Relaxed structures from a DFT study of C on O's site in Nb2O5 (C2/c)

They can include metastable forms and reference structures, such as a clean host or a free molecule. Learned potentials proposed many of the starting structures, and made any amorphous part.

A periodic cell (CNb20O49, charge +3, atomic moments summing to 0.8 μB), relaxed in r2SCAN:
70
Lattice="6.3972 -7.3394 0.0298 -7.8231 -2.4465 5.3619 -4.9713 -7.3394 -5.4214" pbc="T T T"
Nb -3.459 -10.972 -4.104
O -5.298 -6.856 -4.122
Nb -0.692 -13.501 -4.024
O -1.759 -15.052 -3.414
O -1.676 -10.163 -3.431
O -4.095 -9.286 -2.993
O -0.71 -12.539 -2.486
O -7.136 -10.068 -2.536
O -1.045 -7.566 -2.542
O -4.216 -5.267 -2.426
O 3.167 -9.442 -2.061
O -3.212 -11.793 -2.03
Nb -4.223 -13.294 -1.389
Nb -1.411 -10.945 -1.353
O 0.465 -10.384 -1.41
Nb -7.864 -8.52 -1.398
Nb -4.261 -8.488 -1.361
O -6.136 -7.872 -1.379
C -4.319 -6.168 -1.43
O -6.018 -12.6 -1.34
Nb 2.199 -6.216 -1.252
Nb -1.28 -5.996 -1.344
O 0.442 -5.309 -1.293
Nb 2.273 -10.772 -1.117
O -2.528 -14.296 -0.705
O -8.845 -11.871 -0.742
O -2.414 -9.396 -0.721
O 3.98 -6.992 -0.682
O -2.385 -4.5 -0.677
O -4.776 -5.556 -0.392
O -5.083 -14.89 -0.303
O -4.987 -10.035 -0.274
O 1.429 -2.76 -0.283
O 1.412 -7.709 -0.226
O -7.801 -14.383 0.178
O -1.435 -11.949 0.176
O -7.875 -9.479 0.184
O -1.45 -7.031 0.155
O -1.458 -2.18 0.166
O -10.376 -10.142 0.516
O -3.975 -12.572 0.646
O -3.971 -7.761 0.727
O 2.478 -5.241 0.713
O -4.001 -2.866 0.67
Nb -11.32 -8.61 1.089
Nb -8.526 -11.025 1.271
Nb -4.957 -10.977 1.275
O -0.354 -9.348 1.317
Nb -2.13 -8.596 1.326
O -6.758 -6.875 1.288
Nb -8.563 -6.143 1.272
O -6.76 -11.707 1.386
O -0.271 -4.386 1.445
Nb -2.06 -3.749 1.394
Nb 1.36 -8.506 1.461
Nb -4.962 -6.333 1.583
O -3.167 -10.144 1.992
O -9.673 -7.672 1.971
O -3.154 -5.269 1.988
O -5.679 -4.585 2.306
O -5.682 -9.468 2.477
O 0.667 -6.992 2.476
O -8.541 -5.18 2.825
O -2.127 -7.595 2.867
O -4.691 -2.107 3.302
O -4.655 -6.989 3.397
Nb -5.645 -3.705 3.923
Nb -2.759 -10.974 4.03
O -1.015 -10.244 4.024
Nb -2.771 -6.08 4.064

A periodic cell (CNb20O49, charge +2), relaxed in r2SCAN:
70
Lattice="6.3972 -7.3394 0.0298 -7.8231 -2.4465 5.3619 -4.9713 -7.3394 -5.4214" pbc="T T T"
Nb -3.548 -11.042 -4.095
Nb -3.559 -6.099 -4.146
Nb -0.71 -13.514 -4.005
O -5.317 -6.884 -4.05
O -1.741 -15.074 -3.415
O -1.726 -10.185 -3.421
O 2.094 -11.89 -2.989
O -4.176 -9.431 -2.9
O -0.713 -12.537 -2.469
O -7.083 -10.06 -2.499
O -0.904 -7.697 -2.483
O -3.262 -11.86 -2.042
O 3.208 -9.456 -2.039
O -3.58 -6.642 -1.514
Nb -4.245 -13.422 -1.42
Nb 2.048 -10.929 -1.436
Nb -7.857 -8.531 -1.351
O -6.084 -7.793 -1.365
Nb -1.232 -6.183 -1.39
O -6.031 -12.682 -1.34
Nb -1.495 -10.984 -1.343
O 0.29 -10.26 -1.279
Nb -4.352 -8.627 -1.266
Nb 2.238 -6.124 -1.327
O 0.419 -5.325 -1.348
O -2.497 -14.329 -0.692
O -8.845 -11.876 -0.711
O -2.468 -9.407 -0.698
O 3.972 -6.998 -0.673
C -3.866 -5.633 -0.604
O -2.665 -4.79 -0.606
O -5.037 -14.995 -0.302
O -5.036 -10.139 -0.235
O 1.42 -7.649 -0.21
O 1.433 -2.735 -0.219
O -1.476 -2.255 0.12
O -7.836 -14.417 0.162
O -1.504 -11.939 0.204
O -7.831 -9.492 0.204
O -1.409 -7.088 0.197
O -10.366 -10.123 0.649
O -4.003 -2.911 0.631
O -3.959 -12.642 0.687
O 2.457 -5.255 0.711
O -3.999 -7.865 0.776
O -6.678 -6.755 1.136
Nb -8.573 -11.117 1.234
Nb -4.949 -11.112 1.35
Nb -2.119 -8.63 1.346
Nb 1.445 -8.642 1.33
Nb -8.523 -6.19 1.311
O -0.368 -4.415 1.341
O -6.78 -11.756 1.411
O -0.338 -9.356 1.367
Nb -4.845 -6.203 1.364
Nb -2.143 -3.674 1.388
O -3.16 -10.199 1.99
O -9.584 -7.743 2.036
O -3.134 -5.24 2.035
O -5.645 -4.598 2.401
O -5.674 -9.522 2.498
O 0.714 -7.074 2.485
O -8.488 -5.223 2.847
O -2.12 -7.627 2.882
O -4.631 -6.984 3.299
O -4.646 -2.106 3.36
Nb -2.829 -10.994 4.002
O -1.063 -10.262 4.022
Nb -2.805 -6.111 4.046
Nb -5.68 -3.658 3.969

A periodic cell (CNb20O49), relaxed in r2SCAN:
70
Lattice="6.3972 -7.3394 0.0298 -7.8231 -2.4465 5.3619 -4.9713 -7.3394 -5.4214" pbc="T T T"
Nb -3.608 -11.043 -4.082
O -5.344 -6.894 -4.086
Nb -3.565 -6.157 -4.06
Nb -0.732 -13.496 -4.025
O -1.754 -15.026 -3.378
O -1.761 -10.155 -3.423
O 2.079 -11.935 -2.958
O -4.269 -9.52 -2.872
O -0.704 -12.511 -2.488
O -7.085 -10.046 -2.499
O -0.708 -7.665 -2.516
O -3.229 -7 -2.062
O -3.264 -11.876 -2.041
O 3.206 -9.423 -2.014
Nb 1.981 -10.868 -1.463
Nb -4.272 -13.435 -1.35
Nb -1.532 -10.987 -1.351
O -6.062 -7.783 -1.394
Nb -1.355 -6.205 -1.425
O 0.348 -5.312 -1.389
O -6.032 -12.663 -1.307
O 0.236 -10.183 -1.33
Nb -7.849 -8.498 -1.348
Nb -4.275 -8.489 -1.347
Nb 2.157 -6.048 -1.343
O -2.464 -14.294 -0.689
O -8.84 -11.869 -0.716
O -2.482 -9.425 -0.699
O 3.938 -6.981 -0.664
O -2.788 -4.81 -0.587
C -4.105 -5.195 -0.261
O -4.966 -14.978 -0.231
O -5.004 -10.067 -0.214
O 1.398 -7.592 -0.198
O 1.421 -2.718 -0.196
O -1.439 -2.239 0.136
O -7.851 -14.405 0.176
O -1.464 -11.911 0.206
O -7.824 -9.499 0.176
O -1.402 -7.096 0.163
O -10.343 -10.143 0.65
O -3.942 -12.589 0.679
O -3.924 -7.803 0.718
O 2.425 -5.243 0.711
O -3.937 -2.737 0.651
O -6.727 -6.767 1.166
Nb -8.552 -11.116 1.26
Nb -4.954 -11.041 1.319
O -0.357 -9.332 1.346
Nb 1.401 -8.572 1.344
Nb -8.522 -6.156 1.332
Nb -4.884 -6.128 1.323
O -0.42 -4.41 1.296
O -6.754 -11.783 1.376
Nb -2.159 -8.603 1.359
Nb -2.212 -3.658 1.398
O -3.159 -10.175 2.004
O -9.571 -7.689 2.001
O -3.075 -5.26 2.109
O -5.645 -4.574 2.45
O -5.684 -9.498 2.5
O 0.691 -7.042 2.513
O -2.099 -7.63 2.908
O -8.483 -5.171 2.863
O -4.628 -6.973 3.331
O -4.651 -2.069 3.377
Nb -2.863 -10.97 4.033
O -1.071 -10.239 4.039
Nb -5.69 -3.615 4.002
Nb -2.822 -6.088 4.053

A periodic cell (CNb48O119, charge -2), relaxed in r2SCAN:
168
Lattice="-12.7944 0 -0.0595 -3.5454 7.3394 -10.813 -3.5454 -7.3394 -10.813" pbc="T T T"
O -17.422 -0.357 -20.975
O -7.444 0.44 -20.278
O -10.261 -0.381 -19.638
O -12.768 0.268 -19.136
O -15.601 -0.295 -18.767
O -11.764 -2.094 -18.262
O -18.12 0.352 -18.303
Nb -9.975 -1.2 -17.591
Nb -6.377 -1.138 -17.554
O -8.191 -0.507 -17.638
Nb -16.331 1.271 -17.619
Nb -12.759 1.273 -17.605
O -14.545 1.991 -17.612
O -17.356 -2.1 -16.971
O -17.331 2.801 -16.962
O -10.973 0.354 -16.928
C -7.307 2.005 -16.604
O -7.095 -2.735 -16.422
O -13.494 -0.291 -16.449
O -9.944 -2.181 -16.055
O -16.326 0.273 -16.087
O -9.994 2.729 -16.038
O -12.464 -2.82 -15.564
O -6.039 -0.43 -15.551
O -12.499 2.064 -15.561
O -8.873 -4.441 -14.89
Nb -10.661 -3.72 -14.891
Nb -7.087 -3.705 -14.887
O -15.268 -1.995 -14.921
Nb -17.064 -1.264 -14.924
Nb -13.485 -1.263 -14.912
O -8.908 0.414 -14.852
Nb -10.627 1.166 -14.89
Nb -7.077 1.195 -14.929
O -15.275 2.882 -14.896
Nb -17.048 3.607 -14.921
Nb -13.48 3.601 -14.896
O -5.273 -2.827 -14.205
O -11.691 -0.375 -14.237
O -5.28 2.069 -14.217
O -11.69 4.514 -14.241
O -14.194 -4.613 -13.776
O -7.791 -2.174 -13.723
O -14.214 0.258 -13.73
O -7.815 2.722 -13.725
O -14.209 5.159 -13.724
O -17.051 -5.191 -13.387
O -10.647 -2.735 -13.361
O -17.054 -0.286 -13.382
O -17.064 4.594 -13.38
O -10.658 2.16 -13.344
O -13.171 -2.098 -12.863
O -6.777 -4.542 -12.831
O -13.188 2.788 -12.849
O -6.786 5.247 -12.836
O -6.767 0.321 -12.72
Nb -11.369 -6.095 -12.209
Nb -7.801 -6.082 -12.188
O -9.585 -5.359 -12.211
Nb -14.192 -3.645 -12.226
Nb -4.972 -3.64 -12.166
O -15.978 -2.918 -12.227
Nb -11.377 -1.175 -12.2
Nb -7.803 -1.199 -12.172
O -9.587 -0.468 -12.177
Nb -14.219 1.231 -12.182
O -15.993 1.974 -12.207
Nb -11.38 3.683 -12.194
Nb -7.812 3.691 -12.194
O -9.595 4.426 -12.189
Nb -4.978 6.135 -12.169
Nb -14.195 6.154 -12.196
Nb -4.993 1.242 -12.149
O -12.381 -4.547 -11.569
O -12.403 5.24 -11.55
O -5.99 -2.107 -11.495
O -12.372 0.367 -11.543
O -5.996 2.805 -11.514
O -14.901 -5.203 -11.108
O -8.511 -2.747 -11.014
O -14.875 -0.277 -11.004
O -8.511 2.148 -11.02
O -14.931 4.62 -11.031
O -8.528 7.053 -11.03
O -11.351 -7.07 -10.673
O -11.36 -2.181 -10.675
O -4.961 -4.64 -10.641
O -4.956 0.275 -10.602
O -11.354 2.729 -10.644
O -4.973 5.165 -10.624
O -13.875 -2.838 -10.187
O -13.88 2.099 -10.154
O -7.49 -5.273 -10.149
O -7.495 -0.391 -10.114
O -7.501 4.523 -10.132
Nb -5.691 -6.19 -9.48
Nb -14.934 -6.089 -9.504
O -10.283 -4.466 -9.509
Nb -12.067 -3.725 -9.508
Nb -8.507 -3.73 -9.475
O -3.902 -2.008 -9.489
Nb -14.902 -1.329 -9.467
Nb -5.684 -1.281 -9.458
O -10.295 0.449 -9.496
Nb -12.086 1.184 -9.486
Nb -8.514 1.159 -9.483
O -3.909 2.902 -9.452
Nb -14.919 3.635 -9.496
Nb -5.701 3.617 -9.471
O -10.318 5.35 -9.509
Nb -12.123 6.086 -9.498
Nb -8.542 6.062 -9.496
O -13.058 -5.284 -8.863
O -13.081 -0.352 -8.874
O -6.707 -2.823 -8.809
O -6.713 2.068 -8.82
O -13.1 4.52 -8.839
O -2.764 -4.588 -8.371
O -9.237 -2.188 -8.333
O -2.844 0.284 -8.3
O -9.232 2.717 -8.329
O -2.81 5.16 -8.259
O -5.716 -5.172 -7.965
O -12.042 -2.759 -7.971
O -5.683 -0.281 -7.934
O -12.069 2.162 -7.946
O -5.705 4.584 -7.93
O -14.54 -2.022 -7.539
O -14.595 2.799 -7.463
O -8.212 -4.537 -7.447
O -8.216 0.351 -7.44
Nb -6.35 -3.62 -6.769
O -4.644 -2.788 -6.803
Nb -12.878 -1.236 -6.816
Nb -9.269 -1.196 -6.797
O -11.03 -0.495 -6.838
Nb -6.411 1.25 -6.775
Nb -2.834 1.257 -6.766
O -4.626 1.98 -6.764
Nb -12.798 3.707 -6.794
Nb -9.232 3.696 -6.791
O -11.008 4.431 -6.792
Nb -2.956 -3.825 -6.631
O -7.428 -2.104 -6.126
O -13.824 0.363 -6.143
O -7.427 2.8 -6.127
O -9.953 -2.737 -5.613
O -3.552 -0.276 -5.594
O -9.949 2.146 -5.643
O -12.797 -2.183 -5.253
O -12.786 2.721 -5.256
O -6.399 0.265 -5.241
O -8.925 -0.377 -4.757
O -2.529 -2.814 -4.727
O -2.518 2.083 -4.711
O -5.332 -2.007 -4.077
Nb -7.121 -1.296 -4.1
Nb -3.543 -1.278 -4.071
O -11.726 0.444 -4.103
Nb -13.516 1.17 -4.115
Nb -9.942 1.166 -4.102
O -1.74 -0.377 -3.399
O -8.134 2.069 -3.443
O -4.261 0.268 -2.907
O -7.117 -0.298 -2.566
O -9.632 0.356 -2.063
O -12.447 -0.471 -1.409
O -2.454 0.346 -0.702

A periodic cell (CNb48O119), relaxed in r2SCAN:
168
Lattice="-12.7944 0 -0.0595 -3.5454 7.3394 -10.813 -3.5454 -7.3394 -10.813" pbc="T T T"
O -17.429 -0.374 -20.998
O -7.449 0.413 -20.314
O -10.262 -0.372 -19.634
O -12.768 0.278 -19.125
O -15.626 -0.29 -18.792
O -18.142 0.333 -18.314
O -11.754 -2.078 -18.248
Nb -9.951 -1.192 -17.597
Nb -6.389 -1.175 -17.573
O -8.175 -0.462 -17.623
Nb -16.332 1.227 -17.634
Nb -12.759 1.279 -17.602
O -14.557 1.994 -17.613
O -17.364 -2.112 -16.99
O -10.915 0.413 -16.927
O -17.526 2.675 -16.908
O -7.103 -2.729 -16.425
O -13.432 -0.233 -16.395
O -9.196 2.666 -16.303
C -7.915 2.352 -16.236
O -16.28 0.255 -16.105
O -9.953 -2.159 -16.049
O -12.47 -2.812 -15.554
O -6.008 -0.366 -15.622
O -12.287 2.188 -15.632
O -15.287 -1.996 -14.955
O -8.883 -4.443 -14.899
Nb -10.667 -3.712 -14.888
Nb -7.097 -3.721 -14.894
Nb -17.108 -1.259 -14.948
Nb -13.529 -1.293 -14.899
Nb -10.635 1.062 -14.892
Nb -7.045 1.24 -14.865
O -15.24 2.877 -14.943
Nb -17.02 3.639 -14.922
Nb -13.457 3.623 -14.926
O -8.873 0.415 -14.833
O -5.29 -2.819 -14.226
O -11.654 -0.382 -14.207
O -5.267 2.104 -14.203
O -11.678 4.548 -14.245
O -14.207 -4.629 -13.753
O -14.191 5.152 -13.766
O -7.804 -2.174 -13.736
O -14.196 0.26 -13.744
O -7.801 2.727 -13.643
O -10.611 2.227 -13.456
O -17.049 -5.179 -13.396
O -17.079 -0.269 -13.416
O -17.019 4.602 -13.382
O -10.653 -2.745 -13.342
O -6.781 -4.538 -12.852
O -13.178 -2.094 -12.878
O -13.167 2.783 -12.895
O -6.795 0.367 -12.802
O -6.752 5.264 -12.84
Nb -11.377 -6.084 -12.202
Nb -7.808 -6.077 -12.205
O -9.591 -5.352 -12.204
Nb -14.207 -3.644 -12.22
Nb -4.981 -3.628 -12.183
O -15.984 -2.908 -12.246
Nb -11.369 -1.209 -12.171
Nb -7.806 -1.176 -12.206
O -9.6 -0.46 -12.176
Nb -14.191 1.258 -12.212
Nb -4.979 1.294 -12.188
O -15.98 1.987 -12.236
Nb -11.345 3.683 -12.232
Nb -7.807 3.737 -12.154
O -9.593 4.466 -12.173
Nb -14.186 6.134 -12.225
Nb -4.97 6.149 -12.169
O -12.398 -4.543 -11.551
O -12.391 5.225 -11.552
O -6 -2.082 -11.534
O -12.397 0.337 -11.547
O -5.98 2.82 -11.502
O -14.919 -0.284 -11.053
O -14.919 4.601 -11.063
O -14.924 -5.17 -11.048
O -8.525 -2.728 -11.034
O -8.523 2.182 -11.001
O -8.516 7.058 -11.028
O -11.36 -7.075 -10.672
O -4.964 -4.631 -10.666
O -11.35 2.683 -10.7
O -11.356 -2.185 -10.633
O -4.949 0.298 -10.643
O -4.966 5.173 -10.627
O -7.499 -5.26 -10.166
O -13.888 -2.822 -10.177
O -7.489 -0.365 -10.151
O -13.881 2.078 -10.18
O -7.482 4.539 -10.113
Nb -14.924 -6.18 -9.524
Nb -5.684 -6.189 -9.517
O -10.31 -4.47 -9.513
Nb -12.103 -3.735 -9.502
Nb -8.543 -3.736 -9.522
O -3.904 -2.004 -9.515
Nb -14.914 -1.279 -9.519
Nb -5.656 -1.209 -9.522
O -10.297 0.442 -9.493
Nb -12.081 1.179 -9.509
Nb -8.516 1.173 -9.489
O -3.9 2.891 -9.466
Nb -14.912 3.628 -9.518
Nb -5.68 3.622 -9.464
O -10.297 5.344 -9.486
Nb -12.085 6.051 -9.521
Nb -8.514 6.079 -9.489
O -6.684 -2.807 -8.867
O -13.109 -0.377 -8.856
O -13.092 4.511 -8.863
O -13.121 -5.268 -8.846
O -6.707 2.079 -8.819
O -2.871 -4.691 -8.26
O -9.209 -2.191 -8.326
O -2.845 0.267 -8.305
O -9.227 2.719 -8.322
O -2.814 5.147 -8.295
O -5.681 -5.157 -8.033
O -12.088 -2.76 -7.964
O -5.682 -0.273 -7.958
O -12.066 2.159 -7.976
O -5.676 4.602 -7.923
O -8.178 -4.536 -7.467
O -14.627 -2.1 -7.486
O -14.592 2.784 -7.481
O -8.203 0.347 -7.441
Nb -6.395 -3.514 -6.98
O -4.616 -2.826 -6.886
Nb -12.836 -1.199 -6.838
Nb -9.253 -1.182 -6.8
O -11.035 -0.474 -6.827
Nb -6.405 1.268 -6.782
Nb -2.833 1.251 -6.768
O -4.617 1.984 -6.774
Nb -12.797 3.699 -6.808
Nb -9.23 3.708 -6.792
O -11.01 4.435 -6.798
Nb -2.86 -3.677 -6.735
O -13.822 0.346 -6.159
O -7.436 -2.134 -6.102
O -7.422 2.806 -6.123
O -9.967 -2.717 -5.637
O -3.538 -0.289 -5.601
O -9.947 2.161 -5.635
O -12.808 -2.22 -5.313
O -6.388 0.261 -5.258
O -12.783 2.709 -5.277
O -8.913 -0.369 -4.767
O -2.514 -2.823 -4.714
O -2.519 2.079 -4.727
O -5.319 -2.014 -4.082
Nb -7.096 -1.262 -4.084
Nb -3.532 -1.281 -4.066
O -11.722 0.441 -4.112
Nb -13.508 1.175 -4.114
Nb -9.94 1.167 -4.105
O -1.728 -0.373 -3.406
O -8.138 2.078 -3.435
O -4.264 0.269 -2.921
O -7.091 -0.277 -2.552
O -9.622 0.345 -2.064
O -12.424 -0.475 -1.423
O -2.454 0.356 -0.728

A periodic cell (CNb48O119, charge +2), relaxed in r2SCAN:
168
Lattice="-12.7944 0 -0.0595 -3.5454 7.3394 -10.813 -3.5454 -7.3394 -10.813" pbc="T T T"
O -17.435 -0.381 -20.997
O -7.461 0.415 -20.297
O -10.256 -0.377 -19.629
O -12.766 0.27 -19.119
O -15.621 -0.292 -18.778
O -18.138 0.308 -18.3
O -11.74 -2.082 -18.24
Nb -9.928 -1.191 -17.585
Nb -6.382 -1.228 -17.604
O -8.149 -0.44 -17.58
Nb -16.34 1.215 -17.618
Nb -12.757 1.263 -17.598
O -14.558 1.969 -17.594
O -17.369 -2.103 -16.964
O -10.894 0.42 -16.927
O -17.517 2.688 -16.918
O -7.1 -2.736 -16.416
O -13.421 -0.256 -16.393
O -9.11 2.659 -16.204
O -16.311 0.242 -16.083
C -7.887 2.465 -16.145
O -9.95 -2.164 -16.045
O -6.056 -0.347 -15.596
O -12.279 2.166 -15.614
O -12.462 -2.821 -15.549
O -8.874 -4.446 -14.883
Nb -10.659 -3.727 -14.883
Nb -7.088 -3.73 -14.882
O -15.277 -2.027 -14.922
Nb -17.058 -1.295 -14.93
Nb -13.507 -1.309 -14.894
O -8.861 0.378 -14.87
Nb -10.685 1.069 -14.877
O -15.255 2.888 -14.943
Nb -17.052 3.623 -14.929
Nb -13.473 3.631 -14.918
Nb -7.065 1.006 -14.668
O -5.292 -2.814 -14.22
O -11.658 -0.393 -14.197
O -5.295 2.058 -14.212
O -11.67 4.54 -14.24
O -14.189 0.258 -13.756
O -14.187 5.146 -13.767
O -14.21 -4.641 -13.746
O -7.798 -2.167 -13.716
O -7.776 2.724 -13.692
O -17.054 -5.182 -13.386
O -17.105 -0.274 -13.409
O -10.594 2.204 -13.45
O -17.048 4.591 -13.395
O -10.655 -2.753 -13.337
O -13.178 -2.103 -12.866
O -13.14 2.775 -12.901
O -6.781 -4.537 -12.836
O -6.85 0.39 -12.754
O -6.764 5.26 -12.835
Nb -11.377 -6.086 -12.189
Nb -7.808 -6.083 -12.19
O -9.589 -5.356 -12.183
Nb -14.211 -3.659 -12.214
Nb -4.978 -3.645 -12.161
O -15.989 -2.916 -12.236
Nb -11.373 -1.239 -12.151
O -9.604 -0.477 -12.172
Nb -14.155 1.244 -12.221
Nb -4.92 1.329 -12.198
O -15.948 2.009 -12.237
Nb -11.349 3.702 -12.219
Nb -7.795 3.728 -12.175
O -9.579 4.451 -12.187
Nb -14.19 6.136 -12.224
Nb -4.972 6.155 -12.165
Nb -7.839 -1.253 -12.136
O -12.41 -4.55 -11.539
O -5.996 -2.081 -11.524
O -12.39 0.329 -11.545
O -5.968 2.817 -11.521
O -12.382 5.229 -11.547
O -14.921 -0.281 -11.074
O -14.905 4.59 -11.072
O -14.932 -5.169 -11.019
O -8.559 -2.76 -11.026
O -8.507 2.172 -11.02
O -8.515 7.054 -11.015
O -11.369 -7.078 -10.661
O -11.346 2.686 -10.7
O -4.973 -4.623 -10.627
O -11.352 -2.197 -10.609
O -4.919 0.323 -10.647
O -4.962 5.167 -10.634
O -13.892 -2.815 -10.165
O -13.869 2.069 -10.185
O -7.506 -5.261 -10.137
O -7.486 -0.369 -10.14
O -7.478 4.525 -10.131
Nb -14.926 -6.203 -9.512
Nb -5.693 -6.186 -9.487
O -10.349 -4.501 -9.503
Nb -8.604 -3.777 -9.495
Nb -12.146 -3.734 -9.484
O -3.891 -1.996 -9.507
Nb -14.909 -1.249 -9.528
Nb -5.623 -1.154 -9.55
O -10.284 0.443 -9.489
Nb -12.066 1.178 -9.504
Nb -8.508 1.188 -9.491
O -3.895 2.886 -9.477
Nb -14.899 3.607 -9.537
Nb -5.672 3.627 -9.461
O -10.295 5.336 -9.482
Nb -12.078 6.053 -9.507
Nb -8.507 6.061 -9.486
O -6.675 -2.797 -8.893
O -13.098 -0.373 -8.854
O -13.106 4.52 -8.855
O -13.146 -5.272 -8.821
O -6.702 2.084 -8.818
O -9.197 -2.209 -8.316
O -2.838 0.288 -8.316
O -9.223 2.721 -8.325
O -2.846 5.145 -8.33
O -2.893 -4.72 -8.2
O -5.69 -5.19 -7.956
O -5.674 -0.274 -7.957
O -12.064 2.164 -7.973
O -12.105 -2.761 -7.947
O -5.658 4.614 -7.924
O -8.18 -4.536 -7.471
O -14.633 -2.061 -7.488
O -14.593 2.797 -7.481
O -8.194 0.336 -7.44
Nb -6.395 -3.457 -7.092
O -4.634 -2.829 -6.89
Nb -2.818 -3.62 -6.754
Nb -12.821 -1.183 -6.821
Nb -9.246 -1.182 -6.793
O -11.019 -0.474 -6.823
Nb -6.403 1.263 -6.774
Nb -2.829 1.264 -6.77
O -4.614 1.983 -6.769
Nb -12.792 3.696 -6.807
Nb -9.223 3.707 -6.792
O -11.006 4.434 -6.79
O -13.817 0.355 -6.158
O -7.398 -2.162 -6.096
O -7.419 2.801 -6.116
O -9.947 -2.733 -5.641
O -3.534 -0.292 -5.608
O -9.938 2.158 -5.631
O -12.825 -2.214 -5.303
O -6.386 0.255 -5.253
O -12.786 2.712 -5.274
O -8.906 -0.385 -4.773
O -2.544 -2.851 -4.719
O -2.517 2.077 -4.721
O -5.312 -2.01 -4.077
Nb -7.094 -1.262 -4.069
Nb -3.538 -1.26 -4.065
O -11.719 0.44 -4.116
Nb -13.502 1.173 -4.108
Nb -9.932 1.162 -4.105
O -1.728 -0.377 -3.406
O -8.136 2.071 -3.428
O -4.264 0.274 -2.914
O -7.089 -0.28 -2.539
O -9.62 0.338 -2.061
O -12.425 -0.477 -1.426
O -2.453 0.358 -0.706
